Relaxed structures: AlCu

One point defect at a time was put into AlCu: Al vacancy (10-fold site); Al-on-Cu antisite (12-fold site). The perfect cell has 32 atoms. Its lattice was held, and the atoms relaxed.

AlCu (P21/m), relaxed in PBEsol (VASP):
{"group": "P2_1/m", "cell": {"a": 6.203, "b": 2.706, "c": 6.756, "beta": 107.73}, "sites": [["Al", "2e", 0.2101, 0.75, 0.1185], ["Al", "2e", 0.3408, 0.75, 0.5576], ["Cu", "2e", 0.0057, 0.25, 0.323], ["Cu", "2e", 0.3534, 0.25, 0.8717]]}

A neutral Al vacancy (10-fold site) in AlCu (P21/m), 32-atom cell, relaxed in PBEsol (VASP):
31
Lattice="-3.5586 0 6.7765 3.055 5.4111 5.3982 -3.055 5.4111 -5.3982" pbc="T T T"
Cu -1.916 3.367 -1.737
Cu -1.911 6.087 -1.715
Al -3.962 4.726 -1.243
Cu -2.125 2.038 0.488
Cu -2.123 4.737 0.463
Cu -2.123 7.438 0.463
Cu -4.417 6.087 0.949
Al -0.137 0.676 1.31
Al -0.136 3.394 1.273
Al -0.136 8.781 1.273
Al -0.29 6.087 1.509
Al -2.658 3.508 2.604
Al -2.658 8.667 2.604
Cu -4.686 4.758 3.117
Cu -4.686 7.417 3.117
Cu 1.139 3.397 3.661
Cu 1.122 6.087 3.684
Al -0.932 4.748 4.142
Al -0.932 7.427 4.142
Al -0.907 2.038 4.155
Al -3.393 4.733 5.438
Al -3.393 7.442 5.438
Al -3.4 2.019 5.47
Al -3.4 10.156 5.47
Cu 0.93 4.726 5.887
Cu -1.43 3.354 6.317
Cu -1.427 6.087 6.266
Cu -1.43 8.82 6.317
Al 0.406 6.087 8.008
Cu -1.643 4.755 8.478
Cu -1.643 7.42 8.478

A neutral Al-on-Cu antisite (12-fold site) in AlCu (P21/m), 32-atom cell, relaxed in PBEsol (VASP):
32
Lattice="-3.5586 0 6.7765 3.055 5.4111 5.3982 -3.055 5.4111 -5.3982" pbc="T T T"
Cu -1.916 3.385 -1.722
Cu -1.906 6.087 -1.693
Al -3.944 4.716 -1.332
Cu -2.128 2.026 0.497
Cu -2.148 4.749 0.486
Cu -2.148 7.426 0.486
Al -4.427 6.087 0.98
Al -0.19 0.676 1.348
Al -0.151 3.365 1.273
Al -0.146 6.087 1.281
Al -0.151 8.81 1.273
Al -2.659 3.407 2.601
Al -2.659 8.768 2.601
Al -2.542 6.087 2.749
Cu -4.68 4.764 3.13
Cu -4.68 7.411 3.13
Cu 1.139 3.379 3.676
Cu 1.112 6.087 3.657
Al -0.889 2.048 4.066
Al -0.887 4.712 4.211
Al -0.887 7.463 4.211
Al -3.439 2.036 5.375
Al -3.439 10.139 5.375
Al -3.396 4.732 5.492
Al -3.396 7.443 5.492
Cu 0.927 4.738 5.895
Cu -1.455 3.315 6.29
Cu -1.435 6.087 6.311
Cu -1.455 8.86 6.29
Al 0.361 6.087 8.04
Cu -1.662 4.708 8.478
Cu -1.662 7.467 8.478
